Relaxed structures: Sr2WO4

Biaxial strain was applied to Sr2WO4 in the (100) plane. Positive strain is tensile. Indices refer to the conventional cell of the ordered crystal (Fmmm). On the tetragonal axes of the simpler crystal in which Sr and W aren't told apart, (100) is of the type {110}. The atoms and the rest of the lattice relaxed, so that the only stress is the imposed one.

Sr2WO4 (I4/mmm), unstable to distortion according to a learned potential, relaxed in r2SCAN (VASP):
{"group": "I4/mmm", "cell": {"a": 3.916, "c": 12.943}, "sites": [["O", "4c", 0, 0.5, 0], ["O", "4e", 0, 0, 0.1631], ["Sr", "4e", 0, 0, 0.3508], ["W", "2a", 0, 0, 0]]}

Sr2WO4 (I4/mmm), unstable to distortion according to a learned potential, relaxed in PBEsol (VASP):
{"group": "I4/mmm", "cell": {"a": 3.902, "c": 12.83}, "sites": [["O", "4c", 0, 0.5, 0], ["O", "4e", 0, 0, 0.1636], ["Sr", "4e", 0, 0, 0.3508], ["W", "2a", 0, 0, 0]]}

Sr2WO4 (I4/mmm), unstable to distortion according to a learned potential, relaxed in vdW-DF3-opt2 (Quantum ESPRESSO):
{"group": "I4/mmm", "cell": {"a": 3.917, "c": 12.883}, "sites": [["O", "4c", 0, 0.5, 0], ["O", "4e", 0, 0, 0.164], ["Sr", "4e", 0, 0, 0.3508], ["W", "2a", 0, 0, 0]]}

Sr2WO4 (I4/mmm), +1% biaxial strain in the (100) plane, relaxed in r2SCAN (VASP):
{"group": "Fmmm", "cell": {"a": 5.489, "b": 5.593, "c": 13.073}, "sites": [["O", "8e", 0.25, 0.25, 0], ["O", "8i", 0, 0, 0.1625], ["Sr", "8i", 0, 0, 0.3506], ["W", "4a", 0, 0, 0]]}

Sr2WO4 (I4/mmm), +1% biaxial strain in the (100) plane, relaxed in PBEsol (VASP):
{"group": "Fmmm", "cell": {"a": 5.467, "b": 5.573, "c": 12.959}, "sites": [["O", "8e", 0.25, 0.25, 0], ["O", "8i", 0, 0, 0.1629], ["Sr", "8i", 0, 0, 0.3505], ["W", "4a", 0, 0, 0]]}

Sr2WO4 (I4/mmm), +1% biaxial strain in the (100) plane, relaxed in vdW-DF3-opt2 (Quantum ESPRESSO):
{"group": "Fmmm", "cell": {"a": 5.489, "b": 5.595, "c": 13.013}, "sites": [["O", "8e", 0.25, 0.25, 0], ["O", "8i", 0, 0, 0.1633], ["Sr", "8i", 0, 0, 0.3505], ["W", "4a", 0, 0, 0]]}

Sr2WO4 (I4/mmm), +2% biaxial strain in the (100) plane, relaxed in r2SCAN (VASP):
{"group": "Fmmm", "cell": {"a": 5.442, "b": 5.649, "c": 13.202}, "sites": [["O", "8e", 0.25, 0.25, 0], ["O", "8i", 0, 0, 0.1618], ["Sr", "8i", 0, 0, 0.3505], ["W", "4a", 0, 0, 0]]}

Sr2WO4 (I4/mmm), +2% biaxial strain in the (100) plane, relaxed in PBEsol (VASP):
{"group": "Fmmm", "cell": {"a": 5.419, "b": 5.628, "c": 13.087}, "sites": [["O", "8e", 0.25, 0.25, 0], ["O", "8i", 0, 0, 0.1622], ["Sr", "8i", 0, 0, 0.3503], ["W", "4a", 0, 0, 0]]}

Sr2WO4 (I4/mmm), +2% biaxial strain in the (100) plane, relaxed in vdW-DF3-opt2 (Quantum ESPRESSO):
{"group": "Fmmm", "cell": {"a": 5.441, "b": 5.65, "c": 13.141}, "sites": [["O", "8e", 0.25, 0.25, 0], ["O", "8i", 0, 0, 0.1627], ["Sr", "8i", 0, 0, 0.3503], ["W", "4a", 0, 0, 0]]}

Sr2WO4 (I4/mmm), +3% biaxial strain in the (100) plane, relaxed in r2SCAN (VASP):
{"group": "Fmmm", "cell": {"a": 5.396, "b": 5.704, "c": 13.331}, "sites": [["O", "8e", 0.25, 0.25, 0], ["O", "8i", 0, 0, 0.1611], ["Sr", "8i", 0, 0, 0.3504], ["W", "4a", 0, 0, 0]]}

Sr2WO4 (I4/mmm), +3% biaxial strain in the (100) plane, relaxed in PBEsol (VASP):
{"group": "Fmmm", "cell": {"a": 5.373, "b": 5.683, "c": 13.216}, "sites": [["O", "8e", 0.25, 0.25, 0], ["O", "8i", 0, 0, 0.1615], ["Sr", "8i", 0, 0, 0.3503], ["W", "4a", 0, 0, 0]]}

Sr2WO4 (I4/mmm), +3% biaxial strain in the (100) plane, relaxed in vdW-DF3-opt2 (Quantum ESPRESSO):
{"group": "Fmmm", "cell": {"a": 5.395, "b": 5.706, "c": 13.27}, "sites": [["O", "8e", 0.25, 0.25, 0], ["O", "8i", 0, 0, 0.1619], ["Sr", "8i", 0, 0, 0.3502], ["W", "4a", 0, 0, 0]]}

Sr2WO4 (I4/mmm), +3% biaxial strain in the (100) plane, other dimensions held, relaxed in r2SCAN (VASP):
{"group": "Fmmm", "cell": {"a": 5.538, "b": 5.704, "c": 13.331}, "sites": [["O", "8e", 0.25, 0.25, 0], ["O", "8i", 0, 0, 0.1607], ["Sr", "8i", 0, 0, 0.351], ["W", "4a", 0, 0, 0]]}

Sr2WO4 (I4/mmm), +3% biaxial strain in the (100) plane, other dimensions held, relaxed in PBEsol (VASP):
{"group": "Fmmm", "cell": {"a": 5.517, "b": 5.683, "c": 13.216}, "sites": [["O", "8e", 0.25, 0.25, 0], ["O", "8i", 0, 0, 0.1612], ["Sr", "8i", 0, 0, 0.3509], ["W", "4a", 0, 0, 0]]}

Sr2WO4 (I4/mmm), +3% biaxial strain in the (100) plane, other dimensions held, relaxed in vdW-DF3-opt2 (Quantum ESPRESSO):
{"group": "Fmmm", "cell": {"a": 5.539, "b": 5.706, "c": 13.27}, "sites": [["O", "8e", 0.25, 0.25, 0], ["O", "8i", 0, 0, 0.1616], ["Sr", "8i", 0, 0, 0.3508], ["W", "4a", 0, 0, 0]]}
